Relaxed structures: GeSi2N4

One point defect at a time was put into GeSi2N4: N vacancy (site 2 of 8); N vacancy (site 5 of 8); Ge vacancy (site 2 of 2). The perfect cell has 28 atoms. Its lattice was held, and the atoms relaxed.

A neutral N vacancy (site 2 of 8) in GeSi2N4 (Pm), 28-atom cell, spin-polarized, relaxed in PBEsol (VASP):
27
Lattice="0 -5.9324 0 7.7921 0 -0.0164 3.8818 2.9662 6.6957" pbc="T T T"
N 5.308 -2.957 0.196
N 5.308 -0.009 0.196
Si 5.317 -4.449 1.076
Si 5.34 -1.483 1.153
Ge 2.232 -1.483 1.524
Ge 2.538 -4.449 1.617
N 1.397 -3.014 2.045
N 1.397 0.047 2.045
N 6.79 -1.483 2.147
N 6.683 -4.449 2.18
N 3.952 -1.483 2.204
Si 7.571 -2.979 2.689
Si 7.571 0.013 2.689
Ge 4.088 -1.483 4.043
Ge 4.027 1.483 3.96
N 7.754 -2.972 4.416
N 7.754 0.006 4.416
N 4.952 -2.976 4.558
N 4.952 0.01 4.558
N 10.16 -1.483 4.71
N 10.16 1.483 4.815
Si 9.335 -2.968 5.134
Si 9.335 0.002 5.134
Si 6.393 -2.963 5.498
Si 6.393 -0.003 5.498
N 6.383 -1.483 6.41
N 6.41 1.483 6.41

A neutral N vacancy (site 5 of 8) in GeSi2N4 (Pm), 28-atom cell, spin-polarized, relaxed in PBEsol (VASP):
27
Lattice="0 -5.9324 0 7.7921 0 -0.0164 3.8818 2.9662 6.6957" pbc="T T T"
N 5.375 -2.963 0.189
N 5.375 -0.003 0.189
Si 5.325 -1.483 1.143
Si 5.321 -4.449 1.168
Ge 2.246 -4.449 1.51
Ge 2.252 -1.483 1.548
N 1.316 -2.971 2.018
N 1.316 0.005 2.018
N 3.927 -4.449 2.207
N 6.729 -4.449 2.207
N 3.955 -1.483 2.192
N 6.722 -1.483 2.212
Si 7.526 -2.968 2.71
Si 7.526 0.002 2.71
Ge 4.143 -1.483 4.013
Ge 3.932 1.483 4.089
N 7.793 -2.971 4.432
N 7.793 0.004 4.432
N 4.984 -2.99 4.554
N 4.984 0.024 4.554
N 10.207 -1.483 4.653
Si 9.394 -2.958 5.13
Si 9.394 -0.008 5.13
Si 6.418 -2.975 5.501
Si 6.418 0.009 5.501
N 6.435 -1.483 6.401
N 6.43 1.483 6.427
